Relaxed structures: Mo2S2SeTe

Sheets with different numbers of (100) layers were taken from layered Mo2S2SeTe, stacked as in the bulk. Indices refer to the conventional cell of the ordered crystal (Cm). On the hexagonal axes of the simpler crystal in which Se and Te aren't told apart, (100) is of the type {0001}. Each sheet stands free in vacuum, and its atoms and in-plane lattice relaxed.

A sheet of Mo2S2SeTe (Cm), 1 layer, relaxed in PBE+D3(BJ) (VASP):
6
Lattice="5.6483 0 0 0 3.2707 0 0 0 16.4537" pbc="T T F"
S 3.769 0 6.532
S 0.935 1.635 6.5
Mo 0.018 0 8.028
Mo 2.807 1.635 8.02
Se 0.943 1.635 9.724
Te 3.766 0 9.957

A sheet of Mo2S2SeTe (Cm), 2 layers, relaxed in PBE+D3(BJ) (VASP):
12
Lattice="5.6478 0 0 0 3.2701 0 0 0 22.7281" pbc="T T F"
S 3.771 0 6.509
S 0.934 1.635 6.477
Mo 0.021 0 8.006
Mo 2.804 1.635 7.995
Se 0.943 1.635 9.706
Te 3.765 0 9.923
S 0.03 0 12.796
S 2.842 1.635 12.838
Mo 1.89 0 14.327
Mo 4.749 1.635 14.318
Se 0.022 0 16.018
Te 2.854 1.635 16.257
